Crystal record: NaLaIrO4 (I4mm)

This crystal was derived from RbLaIrO4 (I4mm; itself made from Ba2IrO4 by substitution) by replacing Rb by Na.

We optimised the atoms and lattice with plane-wave PBE in GPAW, keeping the symmetry. For comparison we relaxed it with the machine-learned potential SevenNet-l3i5.

Computing times, on virtual CPUs of a shared server
Method | k-points | One run
PBE (GPAW) | 10×10×10 | 5.4 min on 8 CPUs
rSCAN (VASP) | 10×10×10 | not given
SevenNet-l3i5 | n/a | under 1 s on 1 CPU
One run is the wall time to compute the 7-atom cell from scratch, at fixed geometry with those k-points, plus any analysis of its bands, orbitals and charges, which differs between methods.

A machine-learned potential finds that this structure, once disturbed, distorts and gains at least 41 meV per atom. The density of states is a broadened average over interpolated bands, and can be 20% or more from the value at the Fermi level itself.

The crystal is tetragonal (I4mm). Its primitive cell in POSCAR format:
NaLaIrO4
1.0
0 0 3.9069
0 -3.9069 0
6.2004 1.9535 1.9535
O Na La Ir
4 1 1 1
Direct
0.4898 0.0102 0.0204
0.1714 0.8286 0.6573
0.8386 0.1614 0.3227
0.9898 0.5102 0.0204
0.6511 0.3489 0.6978
0.3505 0.6495 0.299
0.0088 0.9912 0.9823

At 0 K, SevenNet-l3i5 finds it unstable, with imaginary vibration in a supercell of 56 atoms (down to 137i cm⁻¹).

Formation energy (eV/atom): PBE gives −1.810, SevenNet-l3i5 gives −1.831
Volume per atom (Å³): PBE gives 13.52, SevenNet-l3i5 gives 13.73
Bulk modulus (GPa): SevenNet-l3i5 gives 128
Density of states at E_F (states/eV per atom): PBE gives 0.52

It has no band gap in PBE, and the states at the Fermi level are mainly Ir d and O p.